Relaxed structures: Ir3Co5

In Ir3Co5, every Co atom was replaced by Ni or Cu. Each began in the structure of Ir3Co5, and the atoms and the lattice relaxed within its symmetry.

Ir3Cu5 (Cmm2), held on the lattice of Ir3Co5, relaxed in PBEsol (GPAW):
{"group": "Cmm2", "cell": {"a": 5.174, "b": 7.215, "c": 5.096}, "sites": [["Cu", "2a", 0, 0, 0.7308], ["Cu", "2b", 0, 0.5, 0.265], ["Cu", "2b", 0, 0.5, 0.7472], ["Cu", "4c", 0.25, 0.25, 0.5065], ["Ir", "2a", 0, 0, 0.238], ["Ir", "4c", 0.25, 0.25, 0.003]]}
